Relaxed structures: LaYO3

In LaYO3, one La atom in 6 was replaced by Sr, Zr or Ba. All runs used one cell of 30 atoms, in which the atoms and the lattice relaxed.

LaYO3 (P-6m2), relaxed in r2SCAN+SOC:
{"group": "P-6m2", "cell": {"a": 6.158, "c": 3.149}, "sites": [["La", "1f", "2/3", "1/3", 0.5], ["O", "3j", 0.0155, 0.5078, 0], ["Y", "1d", "1/3", "2/3", 0.5]]}

Sr substituting for La in LaYO3 (P-6m2), 1 in 6, relaxed in r2SCAN:
{"group": "R32", "cell": {"a": 10.684, "c": 18.906}, "sites": [["La", "3a", 0, 0, 0], ["La", "6c", 0, 0, 0.1684], ["La", "6c", 0, 0, 0.3375], ["O", "18f", 0.0001, 0.8217, 0.4145], ["O", "18f", 0.0006, 0.8267, 0.9163], ["O", "18f", 0.0006, 0.826, 0.7501], ["Sr", "3b", 0, 0, 0.5], ["Y", "9d", 0, 0.6673, 0], ["Y", "9e", 0, 0.6693, 0.5]]}

Sr substituting for La in LaYO3 (P-6m2), 1 in 6, relaxed in PBEsol:
{"group": "R32", "cell": {"a": 10.605, "c": 18.774}, "sites": [["La", "3a", 0, 0, 0], ["La", "6c", 0, 0, 0.1683], ["La", "6c", 0, 0, 0.3374], ["O", "18f", 0.0001, 0.8219, 0.4145], ["O", "18f", 0.0007, 0.827, 0.9162], ["O", "18f", 0.0007, 0.8263, 0.7501], ["Sr", "3b", 0, 0, 0.5], ["Y", "9d", 0, 0.6673, 0], ["Y", "9e", 0, 0.6691, 0.5]]}

Sr substituting for La in LaYO3 (P-6m2), 1 in 6, relaxed in r2SCAN+SOC:
{"group": "R32", "cell": {"a": 10.683, "c": 18.906}, "sites": [["La", "3a", 0, 0, 0], ["La", "6c", 0, 0, 0.1684], ["La", "6c", 0, 0, 0.3375], ["O", "18f", 0.0001, 0.8217, 0.4145], ["O", "18f", 0.0006, 0.8267, 0.9162], ["O", "18f", 0.0006, 0.826, 0.7501], ["Sr", "3b", 0, 0, 0.5], ["Y", "9d", 0, 0.6673, 0], ["Y", "9e", 0, 0.6693, 0.5]]}

Zr substituting for La in LaYO3 (P-6m2), 1 in 6, relaxed in r2SCAN:
{"group": "R32", "cell": {"a": 10.531, "c": 18.78}, "sites": [["La", "3b", 0, 0, 0.5], ["La", "6c", 0, 0, 0.1657], ["La", "6c", 0, 0, 0.3329], ["O", "18f", 0.0002, 0.8423, 0.0747], ["O", "18f", 0.0074, 0.8261, 0.7514], ["O", "18f", 0.0102, 0.8275, 0.5829], ["Y", "9d", 0, 0.6752, 0], ["Y", "9e", 0, 0.6665, 0.5], ["Zr", "3a", 0, 0, 0]]}

Zr substituting for La in LaYO3 (P-6m2), 1 in 6, relaxed in PBEsol:
{"group": "R32", "cell": {"a": 10.459, "c": 18.642}, "sites": [["La", "3a", 0, 0, 0], ["La", "6c", 0, 0, 0.1669], ["La", "6c", 0, 0, 0.3341], ["O", "18f", 0.0001, 0.842, 0.575], ["O", "18f", 0.0073, 0.8264, 0.2512], ["O", "18f", 0.01, 0.8276, 0.0829], ["Y", "9d", 0, 0.6662, 0], ["Y", "9e", 0, 0.6749, 0.5], ["Zr", "3b", 0, 0, 0.5]]}

Zr substituting for La in LaYO3 (P-6m2), 1 in 6, relaxed in r2SCAN+SOC:
{"group": "R32", "cell": {"a": 10.531, "c": 18.78}, "sites": [["La", "3b", 0, 0, 0.5], ["La", "6c", 0, 0, 0.1657], ["La", "6c", 0, 0, 0.3329], ["O", "18f", 0.0001, 0.8423, 0.0747], ["O", "18f", 0.0074, 0.8261, 0.7514], ["O", "18f", 0.0101, 0.8275, 0.5829], ["Y", "9d", 0, 0.6752, 0], ["Y", "9e", 0, 0.6665, 0.5], ["Zr", "3a", 0, 0, 0]]}

Zr substituting for La in LaYO3 (P-6m2), 1 in 6, relaxed in HSE06:
{"group": "R32", "cell": {"a": 10.51, "c": 18.698}, "sites": [["La", "3a", 0, 0, 0], ["La", "6c", 0, 0, 0.1668], ["La", "6c", 0, 0, 0.3341], ["O", "18f", 0.0004, 0.8431, 0.5744], ["O", "18f", 0.0072, 0.8259, 0.2517], ["O", "18f", 0.0103, 0.8276, 0.083], ["Y", "9d", 0, 0.6673, 0], ["Y", "9e", 0, 0.6753, 0.5], ["Zr", "3b", 0, 0, 0.5]]}

Ba substituting for La in LaYO3 (P-6m2), 1 in 6, relaxed in r2SCAN:
{"group": "R32", "cell": {"a": 10.746, "c": 19.004}, "sites": [["Ba", "3b", 0, 0, 0.5], ["La", "3a", 0, 0, 0], ["La", "6c", 0, 0, 0.1678], ["La", "6c", 0, 0, 0.3361], ["O", "18f", 0.0005, 0.8168, 0.4121], ["O", "18f", 0.0035, 0.8294, 0.916], ["O", "18f", 0.0042, 0.829, 0.7506], ["Y", "9d", 0, 0.6698, 0], ["Y", "9e", 0, 0.6651, 0.5]]}

Ba substituting for La in LaYO3 (P-6m2), 1 in 6, relaxed in PBEsol:
{"group": "R32", "cell": {"a": 10.664, "c": 18.861}, "sites": [["Ba", "3b", 0, 0, 0.5], ["La", "3a", 0, 0, 0], ["La", "6c", 0, 0, 0.1679], ["La", "6c", 0, 0, 0.3363], ["O", "18f", 0.0004, 0.817, 0.4123], ["O", "18f", 0.0036, 0.8297, 0.916], ["O", "18f", 0.0042, 0.8292, 0.7504], ["Y", "9d", 0, 0.6698, 0], ["Y", "9e", 0, 0.6651, 0.5]]}

Ba substituting for La in LaYO3 (P-6m2), 1 in 6, relaxed in r2SCAN+SOC:
{"group": "R32", "cell": {"a": 10.745, "c": 19.004}, "sites": [["Ba", "3a", 0, 0, 0], ["La", "3b", 0, 0, 0.5], ["La", "6c", 0, 0, 0.1639], ["La", "6c", 0, 0, 0.3322], ["O", "18f", 0.0005, 0.8168, 0.9121], ["O", "18f", 0.0035, 0.8294, 0.416], ["O", "18f", 0.0042, 0.829, 0.2506], ["Y", "9d", 0, 0.6652, 0], ["Y", "9e", 0, 0.6698, 0.5]]}
